Relaxed structures: Ga2AsSb

In Ga2AsSb, every Sb atom was replaced by P or Bi. Each began in the structure of Ga2AsSb, and the atoms and the lattice relaxed within its symmetry.

Ga2AsSb (R3m), relaxed in r2SCAN (our DFT code):
{"group": "R3m", "cell": {"a": 4.177, "c": 20.482}, "sites": [["As", "3a", 0, 0, 0.3752], ["Ga", "3a", 0, 0, 0.0047], ["Ga", "3a", 0, 0, 0.495], ["Sb", "3a", 0, 0, 0.8751]]}

Ga2AsSb (R3m), relaxed in OFR2 (VASP):
{"group": "R3m", "cell": {"a": 4.15, "c": 20.349}, "sites": [["As", "3a", 0, 0, 0.6249], ["Ga", "3a", 0, 0, 0.5049], ["Ga", "3a", 0, 0, 0.9954], ["Sb", "3a", 0, 0, 0.1248]]}

Ga2AsP (R3m), relaxed in r2SCAN (our DFT code):
{"group": "R3m", "cell": {"a": 3.93, "c": 19.262}, "sites": [["As", "3a", 0, 0, 0.3751], ["Ga", "3a", 0, 0, 0.5024], ["Ga", "3a", 0, 0, 0.9975], ["P", "3a", 0, 0, 0.8749]]}

Ga2AsP (R3m), relaxed in OFR2 (VASP):
{"group": "R3m", "cell": {"a": 3.912, "c": 19.182}, "sites": [["As", "3a", 0, 0, 0.6248], ["Ga", "3a", 0, 0, 0.0025], ["Ga", "3a", 0, 0, 0.4976], ["P", "3a", 0, 0, 0.1251]]}

Ga2AsP (R3m), relaxed in LDA (CP2K):
{"group": "R3m", "cell": {"a": 3.896, "c": 19.107}, "sites": [["As", "3a", 0, 0, 0.6248], ["Ga", "3a", 0, 0, 0.0026], ["Ga", "3a", 0, 0, 0.4975], ["P", "3a", 0, 0, 0.1251]]}

Ga2AsBi (R3m), relaxed in r2SCAN (our DFT code):
{"group": "R3m", "cell": {"a": 4.249, "c": 20.916}, "sites": [["As", "3a", 0, 0, 0.6249], ["Bi", "3a", 0, 0, 0.1244], ["Ga", "3a", 0, 0, 0.5075], ["Ga", "3a", 0, 0, 0.9932]]}

Ga2AsBi (R3m), relaxed in PBEsol (our DFT code):
{"group": "R3m", "cell": {"a": 4.233, "c": 20.922}, "sites": [["As", "3a", 0, 0, 0.6251], ["Bi", "3a", 0, 0, 0.1239], ["Ga", "3a", 0, 0, 0.508], ["Ga", "3a", 0, 0, 0.993]]}

Ga2AsBi (R3m), relaxed in OFR2 (VASP):
{"group": "R3m", "cell": {"a": 4.212, "c": 20.758}, "sites": [["As", "3a", 0, 0, 0.6251], ["Bi", "3a", 0, 0, 0.1241], ["Ga", "3a", 0, 0, 0.5076], ["Ga", "3a", 0, 0, 0.9931]]}

Ga2AsBi (R3m), held on the lattice of Ga2AsSb, relaxed in r2SCAN (our DFT code):
{"group": "R3m", "cell": {"a": 4.177, "c": 20.482}, "sites": [["As", "3a", 0, 0, 0.6254], ["Bi", "3a", 0, 0, 0.1241], ["Ga", "3a", 0, 0, 0.5075], ["Ga", "3a", 0, 0, 0.993]]}

Ga2AsBi (R3m), held on the lattice of Ga2AsSb, relaxed in PBEsol (our DFT code):
{"group": "R3m", "cell": {"a": 4.166, "c": 20.431}, "sites": [["As", "3a", 0, 0, 0.3742], ["Bi", "3a", 0, 0, 0.8763], ["Ga", "3a", 0, 0, 0.0074], ["Ga", "3a", 0, 0, 0.4921]]}

Ga2AsBi (R3m), held on the lattice of Ga2AsSb, relaxed in OFR2 (VASP):
{"group": "R3m", "cell": {"a": 4.15, "c": 20.35}, "sites": [["As", "3a", 0, 0, 0.6256], ["Bi", "3a", 0, 0, 0.1239], ["Ga", "3a", 0, 0, 0.5076], ["Ga", "3a", 0, 0, 0.9929]]}

Ga2AsBi (R3m), held on the lattice of Ga2AsSb, relaxed in LDA (CP2K):
{"group": "R3m", "cell": {"a": 4.136, "c": 20.268}, "sites": [["As", "3a", 0, 0, 0.3744], ["Bi", "3a", 0, 0, 0.8759], ["Ga", "3a", 0, 0, 0.0069], ["Ga", "3a", 0, 0, 0.4928]]}
